Trigonal CdZnAsBr from first principles

CdZnAsBr was modelled from CdZnAsI (R3m; itself made from CdTe by substitution) by replacing I by Br.

We optimised the atoms and lattice with plane-wave PBE+D3(BJ) in GPAW, keeping the symmetry. We then ran the hybrid r2SCAN0 (VASP) on the result. For comparison we relaxed it with the machine-learned potential PET-MAD-S 1.6+D3(BJ).

Computing times, on virtual CPUs of a shared server
Method | k-points | One run
PBE+D3(BJ) (GPAW) | 7×7×7 | 88 s on 2 CPUs
r2SCAN (VASP) | 7×7×7 | not given
r2SCAN0 (VASP) | 4×4×4 | not given
PET-MAD-S 1.6+D3(BJ) | n/a | under 1 s on 1 CPU
One run is the wall time to compute the 4-atom cell from scratch, at fixed geometry with those k-points, plus any analysis of its bands, orbitals and charges, which differs between methods.

A machine-learned potential finds that this structure, once disturbed, distorts and gains at least 15 meV per atom. The formation energy's elemental references include the Br2 molecule.

data_CdZnAsBr
_symmetry_space_group_name_H-M 'R3m'
_symmetry_Int_Tables_number 160
_cell_length_a 4.415
_cell_length_b 4.415
_cell_length_c 20.257
_cell_angle_alpha 90
_cell_angle_beta 90
_cell_angle_gamma 120
loop_
_atom_site_label
_atom_site_fract_x
_atom_site_fract_y
_atom_site_fract_z
Zn1 0 0 0.0156
As1 0 0 0.1314
Cd1 0 0 0.4748
Br1 0 0 0.6283

Band gap (eV): PBE+D3(BJ) gives 0.00, r2SCAN0 gives 0.74
Formation energy (eV/atom): PBE+D3(BJ) gives −0.270, PET-MAD-S 1.6+D3(BJ) gives −0.419
Volume per atom (Å³): PBE+D3(BJ) gives 28.49, PET-MAD-S 1.6+D3(BJ) gives 28.03
Bulk modulus (GPa): PET-MAD-S 1.6+D3(BJ) gives 36

It has no band gap in PBE+D3(BJ). Local-orbital PBEsol+D3 in the program SIESTA disagrees on the volume per atom, giving 25.97 Å³.

At 0 K, PBE+D3(BJ) finds no imaginary vibration at the zone centre, though PET-MAD-S 1.6+D3(BJ) finds it unstable, with imaginary vibration in a supercell of 16 atoms (down to 35i cm⁻¹).